BiTlCo2O6 (P4mm)

The starting structure is that of NaBiTi2O6 (Cmm2), with Ti replaced by Co, and Na replaced by Tl.

Method
VASP relaxed the atoms and the lattice in PBE+U, with PBE PAW potentials (O, Co, Tl_d, Bi), a 520 eV cutoff, Gaussian smearing of 0.05 eV, U = 3.32 eV on Co d and 4×4×3 k-points along the computed cell's own vectors. r2SCAN was run once at that geometry, with no U, from the same starting spins. The spins are collinear and spin–orbit coupling is left out, so no moment has an orbital part. An atom's moment is the part within a sphere round it, so the atoms' moments needn't add up to the cell's. In a test, such moments on V to Ni lay typically 0.2 to 0.4 μB from measured ordered moments. In a test, a search of spin orders like the one below ended with antiparallel spins for three in four known antiferromagnets, and with parallel ones for seven in eight ferromagnets.

Computing times, on virtual CPUs of a shared server
Method | k-points | Work | Runs | Total CPU time
PBE+U (VASP) | 4×4×3 | 1 cell of 20 atoms, relaxed | 26 | 6 h
r2SCAN (VASP) | 4×4×3 | 1 cell of 20 atoms, fixed geometry | 1 | 22 min
A total includes any relaxation, mostly from another method's geometry, and further runs for band edges, spin states, other properties or references, whose cells and meshes can differ.

A machine-learned potential finds that the relaxed structure, once disturbed, distorts and gains about 48 meV per atom or more. In a metal, r2SCAN tends to overstate moments. The PBE+U formation energy is against the pure elements, each relaxed by the same method but with no U on Co. It includes the fitted corrections of Wang et al. (2021) that the Materials Project uses: −0.687 eV for each O and −1.638 eV for each Co. In a test on known compounds, such values lay typically 0.05 eV per atom from measured enthalpies, and over 0.18 in one case of ten. It doesn't show whether the crystal is stable against other compounds.

Results
Net spin moment of the 20-atom cell: PBE+U gives 0.00 μB, r2SCAN gives 0.00 μB
Formation energy: PBE+U gives −1.207 eV/atom
Volume: PBE+U gives 13.52 Å³ per atom

In PBE+U the state given has antiparallel spins that cancel, and no gap or one of under 0.1 eV. Its spins started with sizes of 4 μB on Co. The cell was doubled to hold this order. The crystal was first relaxed from a start with parallel spins, and two other patterns of signs were then tried at that geometry. The lower lay 135 meV per atom of Co below the first state, so it was relaxed in its turn and is the one given. The first had parallel spins, with a net moment of 15.71 μB for this cell. An order that wasn't tried may lie lower. The relaxation kept the symmetry of the atoms and their starting spins. Any distortions of under 0.02 Å were then averaged out. The crystal started in the space group Cmm2 and ended in P4mm. That change may belong to this one state at 0 K, and need not be seen in a sample.

Structure
The crystal is tetragonal (P4mm). Its 20-atom cell in JSON:
{"lattice_angstrom": [[3.7403, -3.7403, 0.0], [3.7403, 3.7403, 0.0], [0.0, 0.0, 9.6664]], "species": ["O", "O", "O", "O", "O", "O", "O", "O", "O", "O", "O", "O", "Co", "Co", "Co", "Co", "Tl", "Tl", "Bi", "Bi"], "fractional": [[0.0, 0.5, 0.2929], [0.5, 0.0, 0.2929], [0.7451, 0.7451, 0.0471], [0.2549, 0.2549, 0.0471], [0.2549, 0.7451, 0.0471], [0.7451, 0.2549, 0.0471], [0.0, 0.5, 0.7929], [0.5, 0.0, 0.7929], [0.7451, 0.7451, 0.5471], [0.2549, 0.2549, 0.5471], [0.2549, 0.7451, 0.5471], [0.7451, 0.2549, 0.5471], [0.0, 0.5, 0.4749], [0.5, 0.0, 0.4749], [0.0, 0.5, 0.9749], [0.5, 0.0, 0.9749], [0.0, 0.0, 0.1803], [0.0, 0.0, 0.6803], [0.5, 0.5, 0.1857], [0.5, 0.5, 0.6857]]}

Spin moments in μB, in the same order of atoms:
PBE+U: 0.35 −0.35 0.00 0.00 0.00 0.00 −0.35 0.35 0.00 0.00 0.00 0.00 2.89 −2.89 −2.89 2.89 0.00 0.00 0.00 0.00
r2SCAN: 0.42 −0.42 0.00 0.00 0.00 0.00 −0.42 0.42 0.00 0.00 0.00 0.00 2.84 −2.84 −2.84 2.84 0.00 0.00 0.00 0.00